Relaxed structures: SnGeSeTe

In SnGeSeTe, every Ge atom was replaced by Zn, Cd, Hg or Pb. Each began in the structure of SnGeSeTe, and the atoms and the lattice relaxed within its symmetry.

SnGeSeTe (R3m), relaxed in rev-vdW-DF2 (VASP):
{"group": "R3m", "cell": {"a": 4.23, "c": 21.408}, "sites": [["Ge", "3a", 0, 0, 0.9855], ["Se", "3a", 0, 0, 0.2328], ["Sn", "3a", 0, 0, 0.4956], ["Te", "3a", 0, 0, 0.7231]]}

SnZnSeTe (R3m), relaxed in rev-vdW-DF2 (VASP):
{"group": "R3m", "cell": {"a": 4.121, "c": 22.619}, "sites": [["Se", "3a", 0, 0, 0.6978], ["Sn", "3a", 0, 0, 0.4765], ["Te", "3a", 0, 0, 0.2212], ["Zn", "3a", 0, 0, 0.9994]]}

SnCdSeTe (R3m), relaxed in rev-vdW-DF2 (VASP):
{"group": "R3m", "cell": {"a": 4.3, "c": 20.713}, "sites": [["Cd", "3a", 0, 0, 0.9805], ["Se", "3a", 0, 0, 0.7179], ["Sn", "3a", 0, 0, 0.4688], ["Te", "3a", 0, 0, 0.2278]]}

SnHgSeTe (R3m), relaxed in rev-vdW-DF2 (VASP):
{"group": "R3m", "cell": {"a": 4.288, "c": 20.797}, "sites": [["Hg", "3a", 0, 0, 0.9794], ["Se", "3a", 0, 0, 0.2343], ["Sn", "3a", 0, 0, 0.4897], ["Te", "3a", 0, 0, 0.7336]]}

SnPbSeTe (R3m), relaxed in rev-vdW-DF2 (VASP):
{"group": "R3m", "cell": {"a": 4.434, "c": 21.708}, "sites": [["Pb", "3a", 0, 0, 0.9786], ["Se", "3a", 0, 0, 0.2318], ["Sn", "3a", 0, 0, 0.4897], ["Te", "3a", 0, 0, 0.7368]]}

SnCdSeTe (R3m), held on the lattice of SnGeSeTe, relaxed in rev-vdW-DF2 (VASP):
{"group": "R3m", "cell": {"a": 4.23, "c": 21.424}, "sites": [["Cd", "3a", 0, 0, 0.9767], ["Se", "3a", 0, 0, 0.2411], ["Sn", "3a", 0, 0, 0.4883], ["Te", "3a", 0, 0, 0.7309]]}
